Magnetic moments of ErNi6Si6 (P6/mmm)

The starting structure is that of MgNi6Si6 (Cmmm), with Mg replaced by Er.

VASP relaxed the atoms and the lattice in PBE, with PBE PAW potentials (Si, Ni_pv, Er_3), a 520 eV cutoff, Gaussian smearing of 0.1 eV and 6×6×4 k-points along the computed cell's own vectors. The spins are collinear and spin–orbit coupling is left out, so no moment has an orbital part. An atom's moment is the part within a sphere round it, so the atoms' moments needn't add up to the cell's.

Computing times, on virtual CPUs of a shared Intel Xeon server
Method | k-points | Work | Runs | Total CPU time
PBE (VASP) | 6×6×4 | 1 cell of 13 atoms, relaxed | 5 | 2.1 h
A total includes any relaxation, mostly from another method's geometry, and further runs for band edges, spin states, other properties or references, whose cells and meshes can differ.

The 4f electrons of Er are frozen in the core, as in Er³⁺, so no computed moment includes theirs. By Hund's rules the free ion has 9 μB, from spin and orbit together, and a crystal's field can lower that. The PBE formation energy is against the pure elements, each relaxed by the same method, and has no fitted corrections. In a test on known compounds, such values lay typically 0.05 eV per atom from measured enthalpies, and over 0.18 in one case of ten. It doesn't show whether the crystal is stable against other compounds.

The crystal is hexagonal, P6/mmm (No. 191), with a = 4.980 Å, c = 7.657 Å. These and the sites are of the conventional cell, and the computed one has 13 atoms.

Element | Site | Position | Spin moment in PBE, without the 4f electrons of Er (μB)
Si | 2e | 0, 0, 0.3489 | 0.00
Si | 2c | 1/3, 2/3, 0 | 0.00
Si | 2d | 1/3, 2/3, 1/2 | 0.00
Ni | 6i | 0, 1/2, 0.2515 | 0.00
Er | 1a | 0, 0, 0 | 0.00

Property | Method and value
Net spin moment of the 13-atom cell, without the 4f electrons of Er | PBE gives 0.00 μB
Formation energy | PBE gives −0.548 eV/atom
Volume | PBE gives 12.65 Å³ per atom

In PBE the state given has no atom with a moment of 0.1 μB or more, and no gap or one of under 0.1 eV. Its spins started with sizes of 1.5 μB on Ni. The crystal was first relaxed from a start with parallel spins, and two other patterns of signs were then tried at that geometry. Both ended with much the same moments as the first. An order that wasn't tried may lie lower. The relaxation kept the symmetry of the atoms and their starting spins. Any distortions of under 0.02 Å were then averaged out. The crystal started in the space group Cmmm and ended in P6/mmm.